Sc2FeAl4Si2 (I4/mmm)

The starting structure is a calculated one, made by putting other elements into a structure from the Materials Project or the Crystallography Open Database and relaxing it with the learned potential PET-OMat.

Method
We optimised the atoms and lattice with plane-wave r2SCAN in our DFT code, keeping the symmetry. For comparison we relaxed it with the hybrid HSE06 (our DFT code) and PBEsol (our DFT code).

Computing times, on virtual CPUs of a shared AMD EPYC server
Method | k-points | One run
r2SCAN (our DFT code) | 7×7×7 | 40 s on 1 CPU
r2SCAN (VASP) | 7×7×7 | not given
PBEsol (our DFT code) | 7×7×7 | 33 s on 1 CPU
revTPSS (VASP) | 7×7×7 | not given
MS-PBEl (VASP) | 7×7×7 | not given
HSE06 (our DFT code) | 7×7×7 | 55 s on 6 CPUs
HSEsol (our DFT code) | 7×7×7 | 85 s on 6 CPUs
RPA@r2SCAN (VASP) | n/a | not given
PBEsol+DMFT (w2dynamics) | 10×10×10 | not given
One run is the wall time to compute the 9-atom cell from scratch, at fixed geometry with those k-points, plus any analysis of its bands, orbitals and charges, which differs between methods. The RPA's time for a cell covers about twenty starts of its program, on the primitive cell and several k-meshes, which count as one run. DMFT's k-points and times are for primitive cells, which can have fewer atoms, and one run covers its bands and all the iterations of its loop.

The properties listed below are for a state with no moment on Fe. HSE06 tends to make a metal's bands too wide and its moments too large, so a GGA is often nearer to measurement. The density of states is a broadened average over interpolated bands, and can be 20% or more from the value at the Fermi level itself.

Structure
{"space_group": "I4/mmm (No. 139)", "abc_angstrom": [3.985, 3.985, 18.752], "angles": [90, 90, 90], "sites": [["Al", "8g", 0, 0.5, 0.0692], ["Si", "4e", 0, 0, 0.3322], ["Sc", "4e", 0, 0, 0.1848], ["Fe", "2a", 0, 0, 0]]}

Properties
Formation energy (eV/atom): r2SCAN gives −0.485, HSE06 gives −0.406, PBEsol gives −0.541
Volume per atom (Å³): r2SCAN gives 16.54, HSE06 gives 16.44, PBEsol gives 16.29
Bulk modulus (GPa): r2SCAN gives 106, HSE06 gives 107, PBEsol gives 106
Density of states at E_F (states/eV per atom): r2SCAN gives 0.44, HSE06 gives 0.35, PBEsol gives 0.45
Shear modulus (GPa): r2SCAN gives 64, HSE06 gives 64, PBEsol gives 63
Debye temperature from elasticity (K): r2SCAN gives 560, HSE06 gives 557, PBEsol gives 552

It has no band gap in r2SCAN. It has none in HSE06 or HSEsol either. The machine-learned potential SevenNet-l3i5 disagrees on the shear modulus, giving 43 GPa. Dynamical mean-field theory (PBEsol+DMFT in w2dynamics; U = 6.6 eV and J = 0.82 eV on Fe d) describes the paramagnet at 600 K. Such results depend on U and J. The paramagnet is a Fermi liquid. It has a mass enhancement of 1.1 and no large unscreened d moment.

Stability
At 0 K, PBEsol finds no imaginary vibration at the zone centre. The RPA's numerical error is about 5 meV per atom in a crystal with a clear gap and 15 in one without, or at times three times that, so it doesn't resolve smaller differences. Its formation energies count from magnetic elements whose own energies can be 0.1 to 0.2 eV per atom off. In RPA@r2SCAN (VASP), at the r2SCAN geometry, this crystal's formation energy from the elements is −0.473 eV/atom.